Computed properties of Mn5FeSi2 (Amm2)

Mn5FeSi2 was derived from Mn5FeGe2 (Amm2; itself made from Mn3Ge by substitution) by replacing Ge by Si.

VASP relaxed the cell in r2SCAN, with PBE PAW potentials (Si, Mn_pv, Fe), a 500 eV cutoff, Gaussian smearing of 0.1 eV. A copy was also relaxed with PBEsol (VASP) and the machine-learned potential SevenNet-0.

Computing times, on virtual CPUs of a shared Intel Xeon server
Method | k-points | One run
r2SCAN (VASP) | 10×9×9 | 4.3 min on 16 CPUs
PBEsol (VASP) | 10×9×9 | 3.3 min on 8 CPUs
r2SCAN+rVV10 (VASP) | 10×9×9 | 7.3 min on 6 CPUs
SevenNet-0 | n/a | under 1 s on 1 CPU
One run is the wall time to compute the 8-atom cell from scratch, at fixed geometry with those k-points, plus any analysis of its bands, orbitals and charges, which differs between methods.

r2SCAN tends to overstate a metal's moments. The formation energy's elemental references include antiferromagnetic fcc Mn. The density of states is a broadened average over interpolated bands, and can be 20% or more from the value at the Fermi level itself. The spins were started parallel, and another order may lie lower.

The crystal is orthorhombic (Amm2). Its primitive cell in extended XYZ format, in Å:
8
Lattice="4.1819 0 0 0 2.744 4.3653 0 -2.744 4.3653" pbc="T T T"
Mn 0 1.308 3.489
Mn 0 0 1.277
Mn 0 -1.308 3.489
Mn 2.091 -1.295 5.222
Mn 2.091 1.295 5.222
Fe 2.091 0 7.498
Si 0 0 5.807
Si 2.091 0 2.917

Property | r2SCAN | PBEsol | SevenNet-0
Formation energy (eV/atom) | −0.173 | −0.289 | −0.313
Spin moment per atom (μB) | 2.20 | 1.08 | n/a
Volume per atom (Å³) | 12.52 | 10.91 | 11.14
Bulk modulus (GPa) | n/a | n/a | 193
Density of states at E_F (states/eV per atom) | 0.66 | 1.06 | n/a

It has no band gap in r2SCAN, and the states at the Fermi level are mainly Mn d.

At 0 K, SevenNet-0 finds no imaginary vibration in a supercell of 64 atoms.